Computed properties of NiAg6 (I4/mmm)

NiAg6 was derived from CoCu6 (Fmmm; itself made from Cu by substitution) by replacing Co by Ni, then replacing Cu by Ag.

Method
Structure relaxed by r2SCAN in our DFT code. Relaxed separately: the hybrid HSE06 (our DFT code) and PBEsol (our DFT code).

Computing times, on virtual CPUs of a shared AMD EPYC server
Method | k-points | One run
r2SCAN (our DFT code) | 16×16×16 | 2 min on 2 CPUs
r2SCAN (VASP) | 16×16×16 | not given
PBEsol (our DFT code) | 16×16×16 | 2.7 min on 2 CPUs
r2SCAN+rVV10 (our DFT code) | 16×16×16 | 59 s on 2 CPUs
HSE06 (our DFT code) | 13×13×13 | 73 s on 16 CPUs
One run is the wall time to compute the 7-atom cell from scratch, at fixed geometry with those k-points, plus any analysis of its bands, orbitals and charges, which differs between methods.

The cell's proportions changed by 58% as it relaxed. The properties listed below are for a state with no moment on Ni. HSE06 tends to make a metal's bands too wide and its moments too large, so a GGA is often nearer to measurement. The density of states is a broadened average over interpolated bands, and can be 20% or more from the value at the Fermi level itself. The k-mesh alone can make changes of about 3% in the density of states, so its trend here is hardly resolved.

Structure
The crystal is tetragonal (I4/mmm). Its primitive cell in extended XYZ format, in Å:
7
Lattice="2.0389 2.0389 0 -2.0389 2.0389 0 2.0389 0 13.6767" pbc="T T T"
Ni 0 0 0
Ag 0 2.039 1.679
Ag 2.039 2.039 11.997
Ag 0 2.039 9.94
Ag 2.039 2.039 7.874
Ag 0 2.039 5.803
Ag 2.039 2.039 3.737

Stability
At 0 K, PBEsol finds no imaginary vibration at the zone centre, though the machine-learned potential MACE-MPA-0 finds it unstable, with imaginary vibration in a supercell of 28 atoms (down to 38i cm⁻¹). In r2SCAN it is unstable against its elements.

Properties
Property | Method and value
Formation energy (eV/atom) | r2SCAN gives 0.100, HSE06 gives 0.112, PBEsol gives 0.081
Volume per atom (Å³) | r2SCAN gives 16.24, HSE06 gives 16.61, PBEsol gives 15.71
Bulk modulus (GPa) | PBEsol gives 129
Density of states at E_F (states/eV per atom) | r2SCAN gives 0.41, HSE06 gives 0.27, PBEsol gives 0.44
Shear modulus (GPa) | PBEsol gives 39
Debye temperature from elasticity (K) | PBEsol gives 257

It has no band gap in r2SCAN. It has none in HSE06 either. The machine-learned potential MACE-MPA-0 disagrees on the bulk modulus, giving 89 GPa.